Relaxed structures: Ge

In pure Ge, every Ge atom was replaced by C or Sn. Each began in the structure of Ge, and the atoms and the lattice relaxed within its symmetry.

C (P63/mmc), relaxed in PBEsol (VASP):
{"group": "P6_3/mmc", "cell": {"a": 2.507, "c": 8.271}, "sites": [["C", "4e", 0, 0, 0.093], ["C", "4f", "1/3", "2/3", 0.1555]]}
